Relaxed structures: SiC

One point defect at a time was put into SiC: C vacancy; Si vacancy. The perfect cell has 48 atoms. Its lattice was held, and the atoms relaxed.

A neutral C vacancy in SiC (P63mc), 48-atom cell, spin-polarized, relaxed in PBEsol (Quantum ESPRESSO):
{"group": "R3", "cell": {"a": 10.654, "c": 15.141}, "sites": [["C", "3a", 0, 0, 0.2089], ["C", "3a", 0, 0, 0.5407], ["C", "9b", 0, 0.6668, 0.0418], ["C", "9b", 0.0001, 0.1671, 0.3749], ["C", "9b", 0.0003, 0.1666, 0.707], ["C", "9b", 0.0028, 0.5018, 0.5421], ["C", "9b", 0.1662, 0.4992, 0.7091], ["C", "9b", 0.1665, 0.8331, 0.2083], ["C", "9b", 0.1676, 0.8316, 0.5417], ["Si", "3a", 0, 0, 0.0009], ["Si", "3a", 0, 0, 0.334], ["Si", "3a", 0, 0, 0.6654], ["Si", "9b", 0, 0.5002, 0.0001], ["Si", "9b", 0.0001, 0.6671, 0.8335], ["Si", "9b", 0.0001, 0.1609, 0.8322], ["Si", "9b", 0.0006, 0.1683, 0.4999], ["Si", "9b", 0.0006, 0.5002, 0.6671], ["Si", "9b", 0.166, 0.4987, 0.8341], ["Si", "9b", 0.1667, 0.8328, 0.6667]]}

A neutral Si vacancy in SiC (P63mc), 48-atom cell, spin-polarized, relaxed in PBEsol (Quantum ESPRESSO):
{"group": "R3", "cell": {"a": 10.654, "c": 15.141}, "sites": [["C", "3a", 0, 0, 0.2079], ["C", "3a", 0, 0, 0.542], ["C", "3a", 0, 0, 0.864], ["C", "9b", 0, 0.5002, 0.8753], ["C", "9b", 0, 0.6655, 0.0417], ["C", "9b", 0.0003, 0.1802, 0.0445], ["C", "9b", 0.0005, 0.1675, 0.7083], ["C", "9b", 0.0009, 0.5005, 0.2079], ["C", "9b", 0.1664, 0.8321, 0.875], ["C", "9b", 0.1666, 0.0007, 0.3751], ["Si", "3a", 0, 0, 0.3332], ["Si", "3a", 0, 0, 0.6675], ["Si", "9b", 0.0002, 0.1664, 0.1664], ["Si", "9b", 0.0002, 0.6667, 0.1668], ["Si", "9b", 0.0003, 0.4992, 0.0004], ["Si", "9b", 0.0006, 0.1683, 0.8348], ["Si", "9b", 0.001, 0.5023, 0.666], ["Si", "9b", 0.1658, 0.8309, 0.666], ["Si", "9b", 0.1669, 0.0007, 0.5003]]}
